Computed properties of TiCrCoNiSb2 (R3m)

TiCrCoNiSb2 was built from TiCrCo2Sb2 (R3m; itself made from NbCoSb by substitution) by making a 1 + 1 superlattice of Co and Ni (0001) planes ({111} on the underlying cubic axes).

Structure relaxed by PBEsol in the program VASP. Also run on that structure: r2SCAN (VASP). Relaxed separately: the machine-learned potential SevenNet-l3i5.

Computing times, on virtual CPUs of a shared server
Method | k-points | One run
PBEsol (VASP) | 10×10×10 | 3.4 min on 4 CPUs
r2SCAN (VASP) | 10×10×10 | 9 min on 12 CPUs
SevenNet-l3i5 | n/a | under 1 s on 1 CPU
One run is the wall time to compute the 6-atom cell from scratch, at fixed geometry with those k-points, plus any analysis of its bands, orbitals and charges, which differs between methods.

The density of states is a broadened average over interpolated bands, and can be 20% or more from the value at the Fermi level itself. The spins were started parallel, and another order may lie lower.

Property | Method and value
Formation energy (eV/atom) | PBEsol gives −0.305, SevenNet-l3i5 gives −0.321
Spin moment per atom (μB) | PBEsol gives 0.50, r2SCAN gives 0.50
Volume per atom (Å³) | PBEsol gives 16.45, SevenNet-l3i5 gives 17.16
Bulk modulus (GPa) | SevenNet-l3i5 gives 119
Density of states within 0.4 eV of E_F (states/eV per atom) | PBEsol gives 0.52, r2SCAN gives 0.40

It has no band gap in PBEsol, and the states at the Fermi level are mainly Cr d and Co d.

At 0 K, SevenNet-l3i5 finds no imaginary vibration in a supercell of 24 atoms.

The crystal is trigonal (R3m). Its primitive cell in extended XYZ format, in Å:
6
Lattice="4.1366 0 0 -2.0683 3.5824 0 2.0683 -1.1941 6.6605" pbc="T T T"
Ti 2.068 1.194 3.276
Cr 4.137 0 0.008
Ni 0 2.388 4.12
Co 2.068 1.194 0.946
Sb 4.137 0 5.055
Sb 0 2.388 1.581